Relaxed structures: Hg2Cd3S4Te

Biaxial strain was applied to Hg2Cd3S4Te in the (10-10) plane. Positive strain is tensile. Indices refer to the conventional cell of the ordered crystal (R3m). The atoms and the rest of the lattice relaxed, so that the only stress is the imposed one.

Hg2Cd3S4Te (R3m), relaxed in SOGGA (VASP):
{"group": "R3m", "cell": {"a": 4.207, "c": 51.706}, "sites": [["Cd", "3a", 0, 0, 0.2], ["Cd", "3a", 0, 0, 0.5971], ["Cd", "3a", 0, 0, 0.8032], ["Hg", "3a", 0, 0, 0.4057], ["Hg", "3a", 0, 0, 0.9935], ["S", "3a", 0, 0, 0.1513], ["S", "3a", 0, 0, 0.5482], ["S", "3a", 0, 0, 0.7544], ["S", "3a", 0, 0, 0.9451], ["Te", "3a", 0, 0, 0.3515]]}

Hg2Cd3S4Te (R3m), +0.75% biaxial strain in the (10-10) plane, relaxed in r2SCAN (VASP):
{"group": "Cm", "cell": {"a": 7.316, "b": 4.295, "c": 17.72, "beta": 97.33}, "sites": [["Cd", "2a", 0.1968, 0, 0.5906], ["Cd", "2a", 0.3, 0.5, 0.4002], ["Cd", "2a", 0.4027, 0, 0.2091], ["Hg", "2a", 0.0121, 0, 0.0195], ["Hg", "2a", 0.0935, 0.5, 0.7838], ["S", "2a", 0.0531, 0, 0.1643], ["S", "2a", 0.2433, 0, 0.7364], ["S", "2a", 0.3471, 0.5, 0.5457], ["S", "2a", 0.4502, 0, 0.3547], ["Te", "2a", 0.1512, 0.5, 0.9457]]}

Hg2Cd3S4Te (R3m), +0.75% biaxial strain in the (10-10) plane, relaxed in PBEsol (VASP):
{"group": "Cm", "cell": {"a": 7.25, "b": 4.256, "c": 17.58, "beta": 97.35}, "sites": [["Cd", "2a", 0.1973, 0, 0.5907], ["Cd", "2a", 0.3004, 0.5, 0.4002], ["Cd", "2a", 0.4029, 0, 0.2092], ["Hg", "2a", 0.0104, 0, 0.0196], ["Hg", "2a", 0.0942, 0.5, 0.7837], ["S", "2a", 0.0532, 0, 0.1642], ["S", "2a", 0.2439, 0, 0.7365], ["S", "2a", 0.3475, 0.5, 0.5457], ["S", "2a", 0.4505, 0, 0.3548], ["Te", "2a", 0.1496, 0.5, 0.9454]]}

Hg2Cd3S4Te (R3m), +0.75% biaxial strain in the (10-10) plane, relaxed in SOGGA (VASP):
{"group": "Cm", "cell": {"a": 7.22, "b": 4.239, "c": 17.507, "beta": 97.34}, "sites": [["Cd", "2a", 0.0971, 0.5, 0.7909], ["Cd", "2a", 0.1997, 0, 0.5998], ["Cd", "2a", 0.3029, 0.5, 0.4092], ["Hg", "2a", 0.406, 0, 0.2164], ["Hg", "2a", 0.4891, 0.5, 0.9803], ["S", "2a", 0.0496, 0.5, 0.6452], ["S", "2a", 0.1526, 0, 0.4542], ["S", "2a", 0.2563, 0.5, 0.2633], ["S", "2a", 0.4469, 0.5, 0.8359], ["Te", "2a", 0.3499, 0, 0.0548]]}

Hg2Cd3S4Te (R3m), +1.5% biaxial strain in the (10-10) plane, relaxed in r2SCAN (VASP):
{"group": "Cm", "cell": {"a": 7.256, "b": 4.327, "c": 17.826, "beta": 96.72}, "sites": [["Cd", "2a", 0.097, 0.5, 0.7906], ["Cd", "2a", 0.1995, 0, 0.5995], ["Cd", "2a", 0.3028, 0.5, 0.409], ["Hg", "2a", 0.4057, 0, 0.2157], ["Hg", "2a", 0.4858, 0.5, 0.9803], ["S", "2a", 0.0508, 0.5, 0.6457], ["S", "2a", 0.154, 0, 0.4547], ["S", "2a", 0.2576, 0.5, 0.2639], ["S", "2a", 0.4481, 0.5, 0.8362], ["Te", "2a", 0.3486, 0, 0.0544]]}

Hg2Cd3S4Te (R3m), +1.5% biaxial strain in the (10-10) plane, relaxed in PBEsol (VASP):
{"group": "Cm", "cell": {"a": 7.191, "b": 4.288, "c": 17.686, "beta": 96.73}, "sites": [["Cd", "2a", 0.0969, 0.5, 0.7905], ["Cd", "2a", 0.1991, 0, 0.5994], ["Cd", "2a", 0.3023, 0.5, 0.4089], ["Hg", "2a", 0.405, 0, 0.2158], ["Hg", "2a", 0.4876, 0.5, 0.9802], ["S", "2a", 0.0505, 0.5, 0.6456], ["S", "2a", 0.1535, 0, 0.4546], ["S", "2a", 0.257, 0.5, 0.2638], ["S", "2a", 0.4482, 0.5, 0.8363], ["Te", "2a", 0.3501, 0, 0.0548]]}

Hg2Cd3S4Te (R3m), +1.5% biaxial strain in the (10-10) plane, relaxed in SOGGA (VASP):
{"group": "Cm", "cell": {"a": 7.159, "b": 4.27, "c": 17.612, "beta": 96.72}, "sites": [["Cd", "2a", 0.0969, 0.5, 0.7906], ["Cd", "2a", 0.1993, 0, 0.5994], ["Cd", "2a", 0.3024, 0.5, 0.4088], ["Hg", "2a", 0.4052, 0, 0.2159], ["Hg", "2a", 0.4868, 0.5, 0.9801], ["S", "2a", 0.0507, 0.5, 0.6457], ["S", "2a", 0.1537, 0, 0.4545], ["S", "2a", 0.2572, 0.5, 0.2636], ["S", "2a", 0.4483, 0.5, 0.8365], ["Te", "2a", 0.3495, 0, 0.0549]]}

Hg2Cd3S4Te (R3m), +2.25% biaxial strain in the (10-10) plane, relaxed in r2SCAN (VASP):
{"group": "Cm", "cell": {"a": 7.196, "b": 4.359, "c": 17.933, "beta": 96.08}, "sites": [["Cd", "2a", 0.0968, 0.5, 0.7904], ["Cd", "2a", 0.1993, 0, 0.5992], ["Cd", "2a", 0.3026, 0.5, 0.4086], ["Hg", "2a", 0.4053, 0, 0.2152], ["Hg", "2a", 0.483, 0.5, 0.9801], ["S", "2a", 0.0519, 0.5, 0.6461], ["S", "2a", 0.1552, 0, 0.455], ["S", "2a", 0.2588, 0.5, 0.2642], ["S", "2a", 0.4493, 0.5, 0.8366], ["Te", "2a", 0.3479, 0, 0.0546]]}

Hg2Cd3S4Te (R3m), +2.25% biaxial strain in the (10-10) plane, relaxed in PBEsol (VASP):
{"group": "Cm", "cell": {"a": 7.132, "b": 4.32, "c": 17.79, "beta": 96.07}, "sites": [["Cd", "2a", 0.0965, 0.5, 0.7903], ["Cd", "2a", 0.1991, 0, 0.5991], ["Cd", "2a", 0.3025, 0.5, 0.4085], ["Hg", "2a", 0.405, 0, 0.2153], ["Hg", "2a", 0.4841, 0.5, 0.98], ["S", "2a", 0.0518, 0.5, 0.646], ["S", "2a", 0.155, 0, 0.455], ["S", "2a", 0.2585, 0.5, 0.264], ["S", "2a", 0.449, 0.5, 0.8368], ["Te", "2a", 0.3485, 0, 0.0549]]}

Hg2Cd3S4Te (R3m), +2.25% biaxial strain in the (10-10) plane, relaxed in SOGGA (VASP):
{"group": "Cm", "cell": {"a": 7.098, "b": 4.302, "c": 17.717, "beta": 96.08}, "sites": [["Cd", "2a", 0.1977, 0, 0.5916], ["Cd", "2a", 0.301, 0.5, 0.4009], ["Cd", "2a", 0.4034, 0, 0.2096], ["Hg", "2a", 0.0165, 0, 0.0201], ["Hg", "2a", 0.0949, 0.5, 0.7846], ["S", "2a", 0.0506, 0, 0.163], ["S", "2a", 0.2413, 0, 0.7362], ["S", "2a", 0.3449, 0.5, 0.5451], ["S", "2a", 0.4481, 0, 0.3539], ["Te", "2a", 0.1517, 0.5, 0.9449]]}

Hg2Cd3S4Te (R3m), +2.25% biaxial strain in the (10-10) plane, other dimensions held, relaxed in r2SCAN (VASP):
{"group": "Cm", "cell": {"a": 7.384, "b": 4.359, "c": 18.006, "beta": 97.86}, "sites": [["Cd", "2a", 0.0967, 0.5, 0.7908], ["Cd", "2a", 0.1991, 0, 0.5996], ["Cd", "2a", 0.3015, 0.5, 0.409], ["Hg", "2a", 0.4029, 0, 0.2159], ["Hg", "2a", 0.4909, 0.5, 0.9809], ["S", "2a", 0.0503, 0.5, 0.6456], ["S", "2a", 0.1526, 0, 0.4545], ["S", "2a", 0.2551, 0.5, 0.2637], ["S", "2a", 0.4477, 0.5, 0.8362], ["Te", "2a", 0.3531, 0, 0.0537]]}

Hg2Cd3S4Te (R3m), +2.25% biaxial strain in the (10-10) plane, other dimensions held, relaxed in PBEsol (VASP):
{"group": "Cm", "cell": {"a": 7.317, "b": 4.32, "c": 17.863, "beta": 97.85}, "sites": [["Cd", "2a", 0.0962, 0.5, 0.7908], ["Cd", "2a", 0.1988, 0, 0.5996], ["Cd", "2a", 0.3016, 0.5, 0.4089], ["Hg", "2a", 0.4034, 0, 0.2159], ["Hg", "2a", 0.4909, 0.5, 0.9808], ["S", "2a", 0.0501, 0.5, 0.6456], ["S", "2a", 0.1528, 0, 0.4545], ["S", "2a", 0.2555, 0.5, 0.2634], ["S", "2a", 0.4475, 0.5, 0.8366], ["Te", "2a", 0.3532, 0, 0.054]]}

Hg2Cd3S4Te (R3m), +2.25% biaxial strain in the (10-10) plane, other dimensions held, relaxed in SOGGA (VASP):
{"group": "Cm", "cell": {"a": 7.287, "b": 4.302, "c": 17.789, "beta": 97.85}, "sites": [["Cd", "2a", 0.0962, 0.5, 0.7909], ["Cd", "2a", 0.1989, 0, 0.5996], ["Cd", "2a", 0.3016, 0.5, 0.4088], ["Hg", "2a", 0.4032, 0, 0.2159], ["Hg", "2a", 0.4907, 0.5, 0.9808], ["S", "2a", 0.0503, 0.5, 0.6457], ["S", "2a", 0.1529, 0, 0.4544], ["S", "2a", 0.2554, 0.5, 0.2632], ["S", "2a", 0.4476, 0.5, 0.8367], ["Te", "2a", 0.3531, 0, 0.0541]]}
